Crystal record: MgBi2SnO6 (R3)

MgBi2SnO6 was derived from MgBi2TiO6 (R3) by replacing Ti by Sn.

The geometry is from LDA (VASP, 520 eV cutoff) under symmetry constraints. Single-point runs followed with r2SCAN (VASP). Values from the machine-learned potential MACE-MPA-0 follow a separate relaxation.

Computing times, on virtual CPUs of a shared server
Method | k-points | One run
LDA (VASP) | 6×6×6 | 4.5 min on 1 CPU
r2SCAN (VASP) | 6×6×6 | 15 min on 2 CPUs
MACE-MPA-0 | n/a | under 1 s on 1 CPU
One run is the wall time to compute the 10-atom cell from scratch, at fixed geometry with those k-points, plus any analysis of its bands, orbitals and charges, which differs between methods.

In a related crystal, the harmonic-mean hole mass still moved on a denser k-mesh. Spin-orbit coupling is left out of the properties listed below, though the crystal holds Bi. In LDA, the valence edge lies off the points of symmetry and was only roughly located, which at times puts the hole mass 10% or more off.

Property | Method and value
Band gap (eV) | LDA gives 3.00, r2SCAN gives 3.50
Formation energy (eV/atom) | LDA gives −2.008, MACE-MPA-0 gives −1.800
Volume per atom (Å³) | LDA gives 12.83, MACE-MPA-0 gives 13.78
Bulk modulus (GPa) | MACE-MPA-0 gives 86
Harmonic-mean electron mass (m_e) | LDA gives 0.853
Harmonic-mean hole mass (m_e) | LDA gives 2.22

In LDA the gap is indirect; the valence edge is mainly O p; the conduction edge is mainly Bi p and O p.

At 0 K, MACE-MPA-0 finds no imaginary vibration in a supercell of 80 atoms.

The crystal is trigonal, R3 (No. 146, hexagonal axes), with a = 5.638 Å, c = 13.981 Å. Its sites are O 9b (0.3557, 0.2574, 0.2200), 9b (0.0264, 0.4287, 0.0543); Mg 3a (0, 0, 0.7856); Sn 3a (0, 0, 0.2878); Bi 3a (0, 0, 0.5083), 3a (0, 0, 0.0088). Mg has 6 O at 2.03 to 2.12 Å; Sn has 6 O at 2.03 to 2.10 Å; Bi has 6 O at 2.31 to 2.46 Å.